Relaxed structures: Sr2PbSnO6

In Sr2PbSnO6, every Sn atom was replaced by Ge, Zr or Hf. Each began in the structure of Sr2PbSnO6, and the atoms and the lattice relaxed within its symmetry.

Sr2PbSnO6 (P4/mmm), unstable to distortion according to a learned potential, relaxed in r2SCAN (VASP):
{"group": "P4/mmm", "cell": {"a": 4.162, "c": 8.313}, "sites": [["O", "2e", 0, 0.5, 0.5], ["O", "2f", 0, 0.5, 0], ["O", "2g", 0, 0, 0.2588], ["Pb", "1a", 0, 0, 0], ["Sn", "1b", 0, 0, 0.5], ["Sr", "2h", 0.5, 0.5, 0.2585]]}

Sr2PbZrO6 (P4/mmm), unstable to distortion according to a learned potential, relaxed in PBEsol (VASP):
{"group": "P4/mmm", "cell": {"a": 4.185, "c": 8.322}, "sites": [["O", "2e", 0, 0.5, 0.5], ["O", "2f", 0, 0.5, 0], ["O", "2g", 0, 0, 0.255], ["Pb", "1a", 0, 0, 0], ["Sr", "2h", 0.5, 0.5, 0.2523], ["Zr", "1b", 0, 0, 0.5]]}

Sr2PbHfO6 (P4/mmm), unstable to distortion according to a learned potential, relaxed in r2SCAN (VASP):
{"group": "P4/mmm", "cell": {"a": 4.182, "c": 8.331}, "sites": [["Hf", "1b", 0, 0, 0.5], ["O", "2e", 0, 0.5, 0.5], ["O", "2f", 0, 0.5, 0], ["O", "2g", 0, 0, 0.2571], ["Pb", "1a", 0, 0, 0], ["Sr", "2h", 0.5, 0.5, 0.2535]]}

Sr2PbGeO6 (P4/mmm), held on the lattice of Sr2PbSnO6, relaxed in PBEsol (VASP):
{"group": "P4/mmm", "cell": {"a": 4.147, "c": 8.307}, "sites": [["Ge", "1b", 0, 0, 0.5], ["O", "2e", 0, 0.5, 0.5], ["O", "2f", 0, 0.5, 0], ["O", "2g", 0, 0, 0.2779], ["Pb", "1a", 0, 0, 0], ["Sr", "2h", 0.5, 0.5, 0.2801]]}
